Trigonal Zn6TeS5 from first principles

Zn6TeS5 was derived from ZnTe (P63mc) by replacing 83.3% of the Te by S in an ordered pattern.

Structure relaxed by HSE06 in the program VASP. Also run on that structure: OFR2 (VASP). Relaxed separately: r2SCAN (VASP) and the machine-learned potential PET-OMAD-S.

Computing times, on virtual CPUs of a shared Intel Xeon server
Method | k-points | One run
HSE06 (VASP) | 3×3×3 | 6.7 min on 16 CPUs
r2SCAN (VASP) | 4×4×4 | 3 min on 4 CPUs
OFR2 (VASP) | 4×4×4 | 2.6 min on 2 CPUs
DD-r2SCANH (VASP) | 2×2×2 | 4.5 min on 2 CPUs
PET-OMAD-S | n/a | under 1 s on 1 CPU
One run is the wall time to compute the 12-atom cell from scratch, at fixed geometry with those k-points, plus any analysis of its bands, orbitals and charges, which differs between methods. One run of DD-r2SCANH (VASP) leaves out the run for its permittivity. Semilocal runs correct the energies, forces and stresses of HSE06 (VASP) for a coarse k-mesh, and a single run's time leaves them out.

Spin-orbit coupling is left out of the properties listed below, though the crystal holds Te. The formation energy's elemental references include the S8 molecule. OFR2 is an orbital-free form of r2SCAN, made for metals, which takes the density's Laplacian in place of the kinetic energy density. OFR2 typically makes a semiconductor's gap 1.0 eV too narrow. The HSE06 k-mesh is coarse, which can put its gap about 0.05 eV off.

The crystal is trigonal (P31m). Its primitive cell in POSCAR format:
Zn6TeS5
1.0
0 0 -6.4143
5.8727 3.3906 0
0 -6.7812 0
Zn S Te
6 5 1
Direct
0.9856 0 0.6956
0.9856 0.3623 0.3333
0.9856 0.6377 0.971
0.4908 0.3333 0
0.4908 0.6667 0.6667
0.5309 0 0.3333
0.6192 0 0.6754
0.6192 0.3421 0.3333
0.6192 0.6579 0.9912
0.1205 0.3333 0
0.1205 0.6667 0.6667
0.1221 0 0.3333

At 0 K, PET-OMAD-S finds no imaginary vibration at the zone centre. Its HSE06 energy of mixing from ZnTe and ZnS in the P63mc structure is +27 meV/atom.

Property | Method and value
Band gap (eV) | HSE06 gives 2.82, r2SCAN gives 2.31, OFR2 gives 1.79
Formation energy (eV/atom) | HSE06 gives −0.859, r2SCAN gives −0.883, PET-OMAD-S gives −0.731
Volume per atom (Å³) | HSE06 gives 21.29, r2SCAN gives 20.90, PET-OMAD-S gives 20.50
Bulk modulus (GPa) | PET-OMAD-S gives 70
Harmonic-mean electron mass (m_e) | r2SCAN gives 0.192
Harmonic-mean hole mass (m_e) | r2SCAN gives 0.44

In HSE06 the gap is direct in this ordered cell; the valence edge is mainly S p and Te p; the conduction edge is mainly Zn s and S s.